Crystal record: MoTaSi2 (R-3m)

MoTaSi2 was derived from TiTaSi2 (R-3m; itself made from TaC by substitution) by replacing Ti by Mo.

Structure relaxed by PBE in the program VASP. Relaxed separately: the machine-learned potential PET-MAD-S 1.6.

Computing times, on virtual CPUs of a shared server
Method | k-points | One run
PBE (VASP) | 12×12×12 | 71 s on 1 CPU
r2SCAN (VASP) | 12×12×12 | 5 min on 1 CPU
PET-MAD-S 1.6 | n/a | under 1 s on 1 CPU
One run is the wall time to compute the 4-atom cell from scratch, at fixed geometry with those k-points, plus any analysis of its bands, orbitals and charges, which differs between methods.

A machine-learned potential finds that this structure, once disturbed, distorts and gains at least 453 meV per atom. PBE: This metal's phonons change too much with the k-mesh or smearing to give. The plasma energy is the unscreened one, from the bands' slopes on the Fermi surface, which was sampled on a fine grid of its own, and not on the k-mesh. It is not the plasmon's energy, which is shifted by transitions between bands. Among metals that have been measured, Drude fits to optical data mostly come within 10% of such values for simple and noble metals. They are up to about 40% lower for transition metals and their compounds, and lower still for strongly correlated ones. The mean over directions is a root mean square. Spin-orbit coupling can matter with Ta: in tests on metals with 5d elements, it lowered the plasma energy by 5% typically and 17% at most. The product ρλ of resistivity and mean free path follows from the Fermi surface alone, which was sampled on a fine grid of its own, and not on the k-mesh. It assumes one mean free path λ for all electrons, and gives neither ρ nor λ by itself. The smaller it is, the less resistivity a thin film's or wire's surfaces add. As a guide to real films it is rough: among metals that have been measured, fits to resistivity against thickness match it for some, and are larger for most, at times tenfold. The mean over directions is a harmonic one. Spin-orbit coupling can matter with Ta: in tests on W and Pt, it raised ρλ by 10 to 25%.

data_MoTaSi2
_symmetry_space_group_name_H-M 'R-3m'
_symmetry_Int_Tables_number 166
_cell_length_a 3.616
_cell_length_b 3.616
_cell_length_c 17.348
_cell_angle_alpha 90
_cell_angle_beta 90
_cell_angle_gamma 120
loop_
_atom_site_label
_atom_site_fract_x
_atom_site_fract_y
_atom_site_fract_z
Si1 0 0 0.2535
Mo1 0 0 0
Ta1 0 0 0.5

Method | Formation energy (eV/atom) | Volume per atom (Å³) | Drude plasma energy (mean over directions), in eV | Resistivity times mean free path, ρλ (mean over directions), in 10⁻¹⁶ Ω m²
PBE | 0.111 | 16.37 | 5.03 | 8.1
PET-MAD-S 1.6 | 0.112 | 16.16 | n/a | n/a

It has no band gap in PBE, and the states at the Fermi level are mainly Mo d and Ta d.

At 0 K, PBE finds it unstable, with imaginary vibration at the zone centre (down to 71i cm⁻¹). In PBE it is unstable against its elements.